Ca6Pd5Ag (Cmmm)

The starting structure is a calculated one from the Alexandria database (agm006096540).

How was it computed?
r2SCAN: meta-GGA DFT (our DFT code), gave the structure
PBEsol: plane-wave DFT (our DFT code), relaxed for itself
SevenNet-0: machine-learned potential, relaxed for itself

Computing times, on virtual CPUs of a shared AMD EPYC server
Method | k-points | One run
r2SCAN (our DFT code) | 7×7×5 | 1.9 min on 1 CPU
r2SCAN (VASP) | 7×7×5 | not given
PBEsol (our DFT code) | 7×7×5 | 81 s on 1 CPU
r2SCAN+SOC (our DFT code) | 7×7×5 | 96 s on 4 CPUs
r2SCAN-L (VASP) | 7×7×5 | not given
HSE06 (our DFT code) | 7×7×5 | 62 s on 16 CPUs
SevenNet-0 | n/a | under 1 s on 1 CPU
One run is the wall time to compute the 12-atom cell from scratch, at fixed geometry with those k-points, plus any analysis of its bands, orbitals and charges, which differs between methods.

The density of states is a broadened average over interpolated bands, and can be 20% or more from the value at the Fermi level itself.

Where are the atoms?
The crystal is orthorhombic (Cmmm). Its primitive cell in fractional coordinates:
a, b, c = 7.913, 7.913, 7.042 Å; α, β, γ = 90°, 90°, 143.13°
Ca 0 0 0.2417
Ca 0 0 0.7583
Ca 0.6705 0.3295 0.2464
Ca 0.3295 0.6705 0.7536
Ca 0.3295 0.6705 0.2464
Ca 0.6705 0.3295 0.7536
Pd 0.5 0.5 0
Pd 0.8346 0.1654 0
Pd 0.1654 0.8346 0
Pd 0.837 0.163 0.5
Pd 0.163 0.837 0.5
Ag 0.5 0.5 0.5

What is known of its stability?
At 0 K, PBEsol finds no imaginary vibration at the zone centre, though SevenNet-0 finds a vibration that is very soft or unstable.

What does the calculation predict?
Property | Method and value
Formation energy (eV/atom) | r2SCAN gives −0.610, PBEsol gives −0.568, SevenNet-0 gives −0.623
Volume per atom (Å³) | r2SCAN gives 22.05, PBEsol gives 21.36, SevenNet-0 gives 22.66
Bulk modulus (GPa) | PBEsol gives 60
Density of states within 0.4 eV of E_F (states/eV per atom) | r2SCAN gives 0.32, PBEsol gives 0.34
Shear modulus (GPa) | PBEsol gives 24
Debye temperature from elasticity (K) | PBEsol gives 247
Highest phonon at Γ (cm⁻¹) | PBEsol gives 244, SevenNet-0 gives 204

It has no band gap in r2SCAN. It has none in HSE06 either.